Relaxed structures: TaSiC2

The amount of B in TaSiC2 was varied, by putting it in place of one Si atom in cells of 36 and 16 atoms. In each cell the atoms and the lattice relaxed.

B substituting for Si in TaSiC2 (P3m1), 11.1% B, relaxed in PBEsol (VASP):
{"group": "R3m", "cell": {"a": 9.561, "c": 16.345}, "sites": [["B", "3a", 0, 0, 0.5573], ["C", "3a", 0, 0, 0.1072], ["C", "3a", 0, 0, 0.454], ["C", "3a", 0, 0, 0.7714], ["C", "9b", 0.2088, 0.1044, 0.5864], ["C", "9b", 0.2217, 0.4434, 0.9232], ["C", "9b", 0.2218, 0.1109, 0.9217], ["C", "18c", 0, 0.3325, 0.7719], ["Si", "3a", 0, 0, 0.2278], ["Si", "3a", 0, 0, 0.8886], ["Si", "18c", 0.0027, 0.336, 0.2233], ["Ta", "9b", 0.2137, 0.1068, 0.3903], ["Ta", "9b", 0.2214, 0.1107, 0.0529], ["Ta", "9b", 0.2214, 0.1107, 0.7163]]}

B substituting for Si in TaSiC2 (P3m1), 25% B, relaxed in PBEsol (VASP):
16
Lattice="5.3395 2.7612 -1.5717 5.3395 -2.7418 1.6054 -0.0195 -0.0058 -6.3643" pbc="T T T"
Si 5.408 1.84 -6.345
Ta 2.634 0.815 -4.777
C 5.834 0.839 -4.755
Ta 7.974 0.968 -4.843
C 3.759 -0.907 -4.749
B 5.391 -0.899 -4.735
C 8.778 -0.885 -4.71
C 5.834 -1.786 -3.24
Si 5.326 1.818 -3.175
C 3.392 -0.918 -1.589
Si 5.326 -0.907 -1.602
C 8.731 -0.907 -1.572
C 5.843 0.921 -1.582
Ta 2.559 0.941 -1.547
Ta 8.022 0.992 -1.46
C 5.805 -1.804 0.052
